Relaxed structures: CsCrP2S7

In CsCrP2S7, one S atom in 28 (site 1 of 4) was replaced by Cl or As. All runs used one cell of 44 atoms, in which the atoms and the lattice relaxed.

Cl substituting for S (site 1 of 4) in CsCrP2S7 (C2), 1 in 28, spin-polarized, relaxed in r2SCAN:
44
Lattice="-7.8605 -0.0212 -6.909 9.6179 0.087 -6.8445 0.8171 -9.5876 -6.841" pbc="T T T"
S 2.08 -8.439 -17.062
P 3.838 -7.256 -16.678
S -0.869 -6.975 -16.122
S 3.335 -5.532 -15.766
S 4.877 -8.459 -15.409
Cs -2.641 -4.797 -13.706
Cs 1.726 -9.489 -13.641
Cs 6.104 -4.619 -13.62
Cs 1.949 0.028 -13.588
S 2.762 -3.509 -12.236
S -1.464 -8.466 -12.086
S 7.285 -8.34 -12.053
S 0.242 -5.628 -11.789
S 9 -5.504 -11.667
S 4.895 -1.021 -11.657
S -4.613 -7.277 -11.486
S 4.08 -7.114 -11.471
S -0.233 -2.273 -11.475
P -0.465 -7.243 -10.812
P 8.295 -7.155 -10.752
P 3.843 -2.527 -10.847
Cr 1.212 -3.893 -10.381
Cr -3.069 -8.759 -10.285
Cr 5.609 -8.646 -10.314
S 1.192 -8.478 -10.189
Cl 5.216 -4.002 -10.224
S -3.059 -3.705 -10.242
P 2.899 -7.228 -9.83
P -1.399 -2.42 -9.832
P 7.608 -2.184 -9.778
S -1.773 -6.955 -9.3
S 2.619 -2.215 -9.296
S -5.952 -2.285 -9.237
S 2.303 -5.525 -8.93
S -1.974 -0.713 -8.925
S 7.025 -0.491 -8.816
S 3.972 -8.383 -8.55
S -0.347 -3.604 -8.563
S 8.522 -3.491 -8.51
S 2.153 -3.683 -5.189
S 3.8 -0.809 -4.869
S -0.788 -2.24 -4.562
P 3.146 -2.462 -3.916
Cr 0.492 -3.912 -3.418

Cl substituting for S (site 1 of 4) in CsCrP2S7 (C2), 1 in 28, spin-polarized, relaxed in PBEsol:
44
Lattice="-7.7595 0.0273 -6.7897 9.4775 0.1633 -6.708 0.7819 -9.3904 -6.628" pbc="T T T"
S 1.987 -8.171 -16.528
P 3.746 -6.954 -16.305
S -0.976 -6.646 -15.807
S 3.322 -5.159 -15.478
S 4.822 -8.132 -15.028
Cs -2.621 -4.738 -13.256
Cs 6.024 -4.566 -13.204
Cs 1.955 0.068 -13.209
S 2.73 -3.377 -11.979
S -1.492 -8.246 -11.851
S 7.153 -8.154 -11.785
S 0.351 -5.486 -11.553
S 8.971 -5.377 -11.463
S 4.975 -0.96 -11.358
S -4.606 -7.16 -11.29
S -0.259 -2.21 -11.299
S 3.967 -6.956 -11.237
P -0.481 -7.039 -10.559
P 3.807 -2.412 -10.565
P 8.159 -6.952 -10.488
Cr 1.189 -3.746 -10.156
Cr 5.503 -8.409 -10.067
Cr -3.046 -8.52 -10.043
Cl 5.113 -3.925 -9.881
S -3.095 -3.546 -9.877
S 1.097 -8.298 -9.803
P 2.806 -7.028 -9.569
P -1.404 -2.265 -9.626
P 7.384 -2.018 -9.625
S -1.864 -6.665 -9.127
S -6.049 -2.073 -9.136
S 2.509 -2.047 -9.082
S -1.876 -0.49 -8.77
S 2.251 -5.293 -8.681
S 7.042 -0.22 -8.703
S -0.34 -3.465 -8.367
S 8.377 -3.319 -8.381
S 3.916 -8.185 -8.309
Cs 0.926 0.067 -6.548
S 2.091 -3.589 -5.124
S 3.847 -0.771 -4.81
S -0.916 -2.3 -4.6
P 3.064 -2.363 -3.835
Cr 0.411 -3.799 -3.397

Cl substituting for S (site 1 of 4) in CsCrP2S7 (C2), 1 in 28, spin-polarized, relaxed in r2SCAN+rVV10:
44
Lattice="-7.8148 -0.0315 -6.6451 9.5795 0.0644 -6.6027 0.8273 -9.4953 -6.6111" pbc="T T T"
S 2.091 -8.411 -16.447
P 3.837 -7.214 -16.059
S -0.829 -6.903 -15.524
S 3.315 -5.504 -15.136
S 4.886 -8.409 -14.793
Cs -2.598 -4.773 -13.178
Cs 1.745 -9.411 -13.145
Cs 6.098 -4.596 -13.106
Cs 1.963 -0.004 -13.074
S 2.762 -3.487 -11.862
S -1.45 -8.388 -11.728
S 7.262 -8.275 -11.72
S 0.316 -5.601 -11.433
S 4.929 -1.04 -11.286
S -4.587 -7.192 -11.116
S 4.049 -7.05 -11.121
S -0.235 -2.261 -11.101
P 3.846 -2.519 -10.469
P -0.437 -7.187 -10.445
P 8.281 -7.104 -10.417
Cr 5.602 -8.567 -9.972
Cr 1.224 -3.868 -10.004
Cr -3.038 -8.672 -9.92
S -3.043 -3.71 -9.853
S 1.197 -8.441 -9.809
Cl 5.196 -4.016 -9.84
P 2.897 -7.178 -9.462
P -1.385 -2.419 -9.449
P 7.554 -2.197 -9.415
S -1.737 -6.872 -8.934
S -5.918 -2.244 -8.874
S 2.631 -2.19 -8.917
S 2.289 -5.491 -8.54
S -1.968 -0.721 -8.533
S 6.977 -0.516 -8.431
S 3.99 -8.323 -8.192
S -0.324 -3.594 -8.181
S 8.481 -3.508 -8.162
S 2.133 -3.645 -5.089
S 3.837 -0.817 -4.776
S -0.551 -5.549 -4.747
S -0.825 -2.219 -4.455
P 3.135 -2.441 -3.81
Cr 0.485 -3.87 -3.314

Cl substituting for S (site 1 of 4) in CsCrP2S7 (C2), 1 in 28, spin-polarized, relaxed in HSE06:
44
Lattice="-7.8509 -0.0175 -7.1313 9.5924 0.1036 -7.0492 0.8026 -9.6346 -7.0404" pbc="T T T"
S 2.052 -8.438 -17.568
P 3.807 -7.272 -17.204
S -0.902 -7.012 -16.638
S 3.336 -5.539 -16.297
S 4.838 -8.479 -15.94
Cs 1.706 -9.547 -14.05
Cs -2.666 -4.845 -14.131
Cs 6.08 -4.671 -14.053
Cs 1.936 0.031 -14.001
S 2.748 -3.518 -12.546
S -1.466 -8.499 -12.399
S 7.266 -8.368 -12.336
S 0.192 -5.638 -12.103
S 8.939 -5.515 -11.952
S 4.846 -1.009 -11.975
S -4.62 -7.333 -11.807
S 4.074 -7.149 -11.772
S -0.239 -2.283 -11.793
P 3.825 -2.53 -11.16
P -0.48 -7.265 -11.128
P 8.262 -7.175 -11.036
Cr 1.191 -3.902 -10.702
Cr -3.078 -8.804 -10.608
Cr 5.579 -8.682 -10.61
S -3.061 -3.686 -10.557
S 1.173 -8.48 -10.513
Cl 5.197 -3.961 -10.54
P -1.41 -2.411 -10.155
P 2.873 -7.246 -10.148
P 7.605 -2.164 -10.093
S -1.798 -7.001 -9.624
S -5.957 -2.308 -9.555
S 2.586 -2.23 -9.619
S 2.297 -5.536 -9.255
S -1.963 -0.7 -9.25
S 7.05 -0.458 -9.148
S 3.927 -8.41 -8.864
S -0.367 -3.603 -8.889
S 8.496 -3.472 -8.817
S 2.162 -3.699 -5.276
S 3.762 -0.803 -4.957
S -0.762 -2.256 -4.664
P 3.138 -2.465 -4.005
Cr 0.496 -3.938 -3.515

As substituting for S (site 1 of 4) in CsCrP2S7 (C2), 1 in 28, spin-polarized, relaxed in r2SCAN:
44
Lattice="-7.8237 0 -7.0493 9.4875 0 -6.888 0.8319 -9.674 -6.9686" pbc="T T T"
S 2.08 -8.565 -17.443
P 3.741 -7.317 -16.901
S -0.838 -7.192 -16.313
S 3.084 -5.66 -15.962
S 4.768 -8.51 -15.619
Cs 5.974 -4.983 -14.007
Cs -2.647 -4.983 -13.868
Cs 1.664 -0.066 -13.937
S -1.44 -8.51 -12.256
S 2.829 -3.588 -12.303
S 7.218 -8.513 -12.164
S 0.244 -5.66 -11.912
S 4.498 -0.739 -11.86
S 8.783 -5.6 -11.747
S 4.166 -7.192 -11.562
S -4.501 -7.124 -11.592
S -0.198 -2.323 -11.595
P -0.413 -7.317 -10.974
P 3.879 -2.449 -10.966
P 8.219 -7.321 -10.862
Cr -3.08 -8.781 -10.493
Cr 1.251 -3.942 -10.497
S -3.08 -3.755 -10.493
Cr 5.576 -8.819 -10.413
S 1.247 -8.565 -10.431
As 5.576 -3.907 -10.413
P 2.932 -7.321 -9.964
P -1.412 -2.503 -9.991
P 7.272 -2.449 -9.859
S -1.659 -7.124 -9.394
S -5.962 -2.323 -9.391
S 2.616 -2.291 -9.377
S 2.369 -5.6 -9.079
S -2.034 -0.825 -9.061
S 6.653 -0.739 -8.965
S 3.933 -8.513 -8.661
S -0.38 -3.698 -8.718
S 8.323 -3.588 -8.522
Cs 0.832 -0.024 -6.969
S 2.044 -3.698 -5.219
S 3.698 -0.825 -4.876
S -0.952 -2.291 -4.561
P 3.076 -2.503 -3.946
Cr 0.413 -3.942 -3.44

As substituting for S (site 1 of 4) in CsCrP2S7 (C2), 1 in 28, spin-polarized, relaxed in PBEsol:
44
Lattice="-7.753 0 -6.9468 9.4038 0 -6.7901 0.8254 -9.4945 -6.8685" pbc="T T T"
S 2.062 -8.446 -17.205
P 3.711 -7.181 -16.667
S -0.862 -7.049 -16.053
S 3.034 -5.526 -15.724
S 4.753 -8.379 -15.391
Cs 5.904 -4.86 -13.802
Cs -2.602 -4.86 -13.672
Cs 1.651 -0.095 -13.737
S 2.771 -3.541 -12.151
S -1.451 -8.379 -12.083
S 7.131 -8.37 -12
S 0.268 -5.526 -11.75
S 4.47 -0.694 -11.697
S 8.695 -5.437 -11.574
S -0.179 -2.281 -11.462
S -4.426 -6.987 -11.446
S 4.164 -7.049 -11.42
P -0.409 -7.181 -10.807
P 3.887 -2.439 -10.82
P 8.144 -7.176 -10.699
Cr -3.051 -8.628 -10.342
Cr 5.527 -8.647 -10.264
S 1.24 -8.446 -10.269
As 5.527 -3.937 -10.264
Cr 1.248 -3.844 -10.35
S -3.051 -3.732 -10.342
P -1.401 -2.456 -9.853
P 2.911 -7.176 -9.828
P 7.167 -2.439 -9.707
S 2.566 -2.242 -9.257
S -1.677 -6.987 -9.238
S -5.923 -2.281 -9.222
S 2.36 -5.437 -8.953
S -2.021 -0.772 -8.921
S 6.584 -0.694 -8.83
S -0.344 -3.647 -8.588
S 3.924 -8.37 -8.527
S 8.283 -3.541 -8.376
Cs 0.825 -0.021 -6.868
S 1.995 -3.647 -5.149
S 3.672 -0.772 -4.816
S -0.915 -2.242 -4.48
P 3.051 -2.456 -3.884
Cr 0.403 -3.844 -3.387

As substituting for S (site 1 of 4) in CsCrP2S7 (C2), 1 in 28, spin-polarized, relaxed in r2SCAN+rVV10:
44
Lattice="-7.7775 0 -6.7569 9.4708 0 -6.6458 0.8466 -9.5587 -6.7013" pbc="T T T"
S 2.116 -8.499 -16.775
P 3.765 -7.238 -16.231
S -0.77 -7.09 -15.635
S 3.075 -5.603 -15.278
S 4.808 -8.415 -14.95
Cs 5.982 -4.901 -13.47
Cs 1.693 -0.046 -13.403
Cs -2.596 -4.901 -13.335
S -1.421 -8.415 -11.855
S 2.829 -3.545 -11.91
S 7.206 -8.417 -11.788
S 0.312 -5.603 -11.527
S 4.553 -0.742 -11.489
S 8.805 -5.533 -11.386
S 4.157 -7.09 -11.17
S -4.478 -7.018 -11.172
S -0.188 -2.272 -11.18
P -0.379 -7.238 -10.575
P 3.894 -2.424 -10.574
P 8.223 -7.239 -10.487
Cr -3.042 -8.667 -10.08
Cr 1.266 -3.889 -10.095
S -3.042 -3.745 -10.08
Cr 5.582 -8.708 -10.024
S 1.27 -8.499 -10.031
As 5.582 -3.897 -10.024
P 2.941 -7.239 -9.561
P -1.388 -2.479 -9.57
P 7.27 -2.424 -9.474
S -1.606 -7.018 -8.987
S -5.896 -2.272 -8.979
S 2.655 -2.24 -8.972
S 2.359 -5.533 -8.662
S -2.039 -0.822 -8.627
S 6.611 -0.742 -8.559
S 3.958 -8.417 -8.26
S -0.342 -3.661 -8.299
S 8.335 -3.545 -8.138
Cs 0.847 -0.004 -6.701
S 2.036 -3.661 -5.104
S 3.732 -0.822 -4.776
S -0.962 -2.24 -4.431
P 3.081 -2.479 -3.833
Cr 0.427 -3.889 -3.307
